Crystal record: Sn2LiAg3H4 (C2)

This crystal was built from PtAg2H2 (Immm; itself made from Li2PtH2 by substitution) by replacing 25% of the Ag by Li in an ordered pattern, then replacing Pt by Sn.

How was it computed?
VASP relaxed the cell in PBEsol, with PBE PAW potentials (H, Li_sv, Ag, Sn_d), a 520 eV cutoff, Gaussian smearing of 0.1 eV. A copy was also relaxed with the machine-learned potential PET-OMat-S.

Computing times, on virtual CPUs of a shared server
Method | k-points | One run
PBEsol (VASP) | 7×7×7 | 3.4 min on 2 CPUs
r2SCAN (VASP) | 7×7×7 | 7.2 min on 8 CPUs
PET-OMat-S | n/a | under 1 s on 1 CPU
One run is the wall time to compute the 10-atom cell from scratch, at fixed geometry with those k-points, plus any analysis of its bands, orbitals and charges, which differs between methods.

An atom moved by 1.0 Å as the cell relaxed, so its bonds may not be those that it was built with. The cell's proportions changed by 33% as it relaxed. A machine-learned potential finds that this structure, once disturbed, distorts and gains at least 98 meV per atom. The density of states is a broadened average over interpolated bands, and can be 20% or more from the value at the Fermi level itself.

What does the calculation predict?
Formation energy (eV/atom): PBEsol gives 0.223, PET-OMat-S gives 0.231
Volume per atom (Å³): PBEsol gives 14.12, PET-OMat-S gives 15.18
Density of states at E_F (states/eV per atom): PBEsol gives 0.21

It has no band gap in PBEsol.

What is known of its stability?
At 0 K, PET-OMat-S finds it unstable, with imaginary vibration at the zone centre (down to 320i cm⁻¹). In PBEsol it is unstable against its elements.

Where are the atoms?
The crystal is monoclinic (C2). Its primitive cell in JSON:
{"lattice_angstrom": [[4.7128, 2.7698, 0.0], [-4.7982, 2.8952, 0.0], [-2.3564, -1.3849, 5.2442]], "species": ["H", "H", "H", "H", "Li", "Ag", "Ag", "Ag", "Sn", "Sn"], "fractional": [[0.137, 0.0, 0.274], [0.7577, 0.5, 0.5154], [0.3472, 0.5, 0.6945], [0.7463, 0.0, 0.4926], [0.3071, 0.0, 0.6141], [0.9267, 0.5, 0.8534], [0.1834, 0.5, 0.3668], [0.5761, 0.0, 0.1521], [0.9552, 0.0, 0.9104], [0.5634, 0.5, 0.1269]]}